Relaxed structures: FeNiP2Br2

Biaxial strain was applied to FeNiP2Br2 in the (001) plane. Positive strain is tensile. Indices refer to the conventional cell of the ordered crystal (Pm). The atoms and the rest of the lattice relaxed, so that the only stress is the imposed one.

FeNiP2Br2 (Pm), relaxed in r2SCAN (VASP) (doubtful: it relaxed to a cell whose proportions differ from the given one's by over 8%):
{"group": "Pm", "cell": {"a": 5.628, "b": 3.404, "c": 5.772, "beta": 98.39}, "sites": [["Br", "1a", 0.841, 0, 0.7264], ["Br", "1b", 0.3481, 0.5, 0.8637], ["Fe", "1b", 0.9886, 0.5, 0.0599], ["Ni", "1a", 0.5283, 0, 0.391], ["P", "1a", 0.1453, 0, 0.2555], ["P", "1b", 0.6486, 0.5, 0.2034]]}

FeNiP2Br2 (Pm), -1.2% biaxial strain in the (001) plane, relaxed in PBEsol (VASP):
{"group": "Pm", "cell": {"a": 5.211, "b": 3.346, "c": 5.646, "beta": 92.5}, "sites": [["Br", "1a", 0.7126, 0, 0.8612], ["Br", "1b", 0.8277, 0.5, 0.3616], ["Fe", "1b", 0.0482, 0.5, 0.9905], ["Ni", "1a", 0.428, 0, 0.5009], ["P", "1a", 0.2608, 0, 0.1339], ["P", "1b", 0.2228, 0.5, 0.652]]}

FeNiP2Br2 (Pm), -2.4% biaxial strain in the (001) plane, relaxed in PBEsol (VASP):
{"group": "Pm", "cell": {"a": 5.149, "b": 3.306, "c": 5.686, "beta": 91.91}, "sites": [["Br", "1a", 0.7103, 0, 0.862], ["Br", "1b", 0.824, 0.5, 0.3623], ["Fe", "1b", 0.0472, 0.5, 0.991], ["Ni", "1a", 0.4315, 0, 0.4979], ["P", "1a", 0.2641, 0, 0.1332], ["P", "1b", 0.2229, 0.5, 0.6535]]}

FeNiP2Br2 (Pm), -3.6% biaxial strain in the (001) plane, relaxed in PBEsol (VASP):
{"group": "Pm", "cell": {"a": 5.087, "b": 3.265, "c": 5.734, "beta": 91.21}, "sites": [["Br", "1a", 0.7083, 0, 0.8631], ["Br", "1b", 0.821, 0.5, 0.3633], ["Fe", "1b", 0.0461, 0.5, 0.9917], ["Ni", "1a", 0.4341, 0, 0.4944], ["P", "1a", 0.2676, 0, 0.1322], ["P", "1b", 0.2229, 0.5, 0.6553]]}

FeNiP2Br2 (Pm), -3.6% biaxial strain in the (001) plane, relaxed in r2SCAN (VASP) (doubtful: it relaxed to a cell whose proportions differ from the given one's by over 8%):
{"group": "Pm", "cell": {"a": 5.567, "b": 3.281, "c": 5.686, "beta": 96.04}, "sites": [["Br", "1a", 0.7141, 0, 0.8513], ["Br", "1b", 0.8549, 0.5, 0.3553], ["Fe", "1b", 0.0564, 0.5, 0.9893], ["Ni", "1a", 0.4051, 0, 0.5153], ["P", "1a", 0.264, 0, 0.1399], ["P", "1b", 0.2055, 0.5, 0.6489]]}

FeNiP2Br2 (Pm), -3.6% biaxial strain in the (001) plane, other dimensions held, relaxed in PBEsol (VASP):
{"group": "Pm", "cell": {"a": 5.086, "b": 3.265, "c": 5.609, "beta": 93.1}, "sites": [["Br", "1a", 0.7066, 0, 0.8636], ["Br", "1b", 0.8247, 0.5, 0.3619], ["Fe", "1b", 0.0458, 0.5, 0.9902], ["Ni", "1a", 0.4351, 0, 0.5002], ["P", "1a", 0.269, 0, 0.1331], ["P", "1b", 0.2188, 0.5, 0.651]]}
